Relaxed structures: In2AlP2As

In In2AlP2As, every P atom was replaced by N or Sb. Each began in the structure of In2AlP2As, and the atoms and the lattice relaxed within its symmetry.

In2AlP2As (Cm), relaxed in r2SCAN (VASP):
{"group": "Cm", "cell": {"a": 13.642, "b": 4.105, "c": 5.823, "beta": 115.09}, "sites": [["Al", "2a", 0.0041, 0, 0.0088], ["As", "2a", 0.3414, 0.5, 0.6068], ["In", "2a", 0.16, 0.5, 0.6642], ["In", "2a", 0.3354, 0, 0.3245], ["P", "2a", 0.0011, 0.5, 0.2238], ["P", "2a", 0.158, 0, 0.9217]]}

In2AlP2As (Cm), relaxed in r2SCAN-L (VASP):
{"group": "Cm", "cell": {"a": 13.658, "b": 4.104, "c": 5.831, "beta": 115.08}, "sites": [["Al", "2a", 0.4956, 0.5, 0.991], ["As", "2a", 0.1582, 0, 0.3916], ["In", "2a", 0.1644, 0.5, 0.6756], ["In", "2a", 0.3405, 0, 0.3363], ["P", "2a", 0.3424, 0.5, 0.0778], ["P", "2a", 0.4989, 0, 0.7776]]}

In2AlN2As (Cm), relaxed in r2SCAN (VASP):
{"group": "Cm", "cell": {"a": 12.154, "b": 3.544, "c": 5.093, "beta": 112.39}, "sites": [["Al", "2a", 0.0259, 0, 0.0608], ["As", "2a", 0.3443, 0.5, 0.6248], ["In", "2a", 0.1376, 0.5, 0.6673], ["In", "2a", 0.3318, 0, 0.2478], ["N", "2a", 0.0112, 0.5, 0.2219], ["N", "2a", 0.1493, 0, 0.9273]]}

In2AlN2As (Cm), relaxed in PBEsol (VASP):
{"group": "Cm", "cell": {"a": 12.232, "b": 3.458, "c": 5.14, "beta": 112.39}, "sites": [["Al", "2a", 0.0272, 0, 0.0649], ["As", "2a", 0.3442, 0.5, 0.6291], ["In", "2a", 0.1366, 0.5, 0.6649], ["In", "2a", 0.3313, 0, 0.2369], ["N", "2a", 0.0122, 0.5, 0.2272], ["N", "2a", 0.1484, 0, 0.9269]]}

In2AlN2As (Cm), relaxed in r2SCAN-L (VASP):
{"group": "Cm", "cell": {"a": 12.239, "b": 3.499, "c": 5.144, "beta": 112.39}, "sites": [["Al", "2a", 0.4735, 0.5, 0.9379], ["As", "2a", 0.1552, 0, 0.3712], ["In", "2a", 0.1685, 0.5, 0.7579], ["In", "2a", 0.3631, 0, 0.3344], ["N", "2a", 0.3518, 0.5, 0.072], ["N", "2a", 0.4879, 0, 0.7766]]}

In2AlSb2As (Cm), relaxed in r2SCAN (VASP):
{"group": "Cm", "cell": {"a": 14.649, "b": 4.442, "c": 6.274, "beta": 115.05}, "sites": [["Al", "2a", 0.0093, 0, 0.9981], ["As", "2a", 0.1597, 0, 0.919], ["In", "2a", 0.1638, 0.5, 0.6844], ["In", "2a", 0.3266, 0, 0.3168], ["Sb", "2a", 0.0016, 0.5, 0.2305], ["Sb", "2a", 0.339, 0.5, 0.6012]]}
